Relaxed structures: HgZnSe2

In HgZnSe2, every Hg atom was replaced by Cd or Pb. Each began in the structure of HgZnSe2, and the atoms and the lattice relaxed within its symmetry.

HgZnSe2 (P63mc), relaxed in r2SCAN:
{"group": "P6_3mc", "cell": {"a": 4.164, "c": 13.841}, "sites": [["Hg", "2a", 0, 0, 0.0051], ["Se", "2a", 0, 0, 0.1957], ["Se", "2b", "1/3", "2/3", 0.4255], ["Zn", "2b", "1/3", "2/3", 0.2487]]}

CdZnSe2 (P63mc), relaxed in r2SCAN:
{"group": "P6_3mc", "cell": {"a": 4.154, "c": 13.763}, "sites": [["Cd", "2a", 0, 0, 0.003], ["Se", "2a", 0, 0, 0.195], ["Se", "2b", "1/3", "2/3", 0.4275], ["Zn", "2b", "1/3", "2/3", 0.2495]]}

PbZnSe2 (P63mc), unstable to distortion according to a learned potential, relaxed in r2SCAN:
{"group": "P6_3mc", "cell": {"a": 4.074, "c": 16.637}, "sites": [["Pb", "2a", 0, 0, 0.0024], ["Se", "2a", 0, 0, 0.2123], ["Se", "2b", "1/3", "2/3", 0.4083], ["Zn", "2b", "1/3", "2/3", 0.252]]}

CdZnSe2 (P63mc), held on the lattice of HgZnSe2, relaxed in r2SCAN:
{"group": "P6_3mc", "cell": {"a": 4.164, "c": 13.842}, "sites": [["Cd", "2a", 0, 0, 0.003], ["Se", "2a", 0, 0, 0.1948], ["Se", "2b", "1/3", "2/3", 0.4274], ["Zn", "2b", "1/3", "2/3", 0.2498]]}
